Zr2SSe2Te (P3m1)

This crystal was modelled from Mo2SSe2Te (P3m1; itself made from MoS2 by substitution) by replacing Mo by Zr.

Method
PBE+D3(BJ): plane-wave DFT (VASP), gave the structure

Computing times, on virtual CPUs of a shared server
Method | k-points | One run
PBE+D3(BJ) (VASP) | 12×12×3 | 2.6 min on 1 CPU
One run is the wall time to compute the 6-atom cell from scratch, at fixed geometry with those k-points, plus any analysis of its bands, orbitals and charges, which differs between methods.

The density of states is a broadened average over interpolated bands, and can be 20% or more from the value at the Fermi level itself. The formation energy's elemental references include the S8 molecule.

Structure
The crystal is trigonal (P3m1). Its primitive cell in extended XYZ format, in Å:
6
Lattice="1.8334 0 3.1755 1.8334 0 -3.1755 0 12.7574 0" pbc="T T T"
S 1.833 1.523 1.059
Se 1.833 4.732 1.059
Se 0 11.416 0
Zr 0 2.998 0
Zr 1.833 9.808 1.059
Te 0 7.797 0

Properties
Property | PBE+D3(BJ)
Formation energy (eV/atom) | −1.154
Volume per atom (Å³) | 24.76
Density of states at E_F (states/eV per atom) | 0.44

It has no band gap in PBE+D3(BJ), and the states at the Fermi level are mainly Zr d and Te p.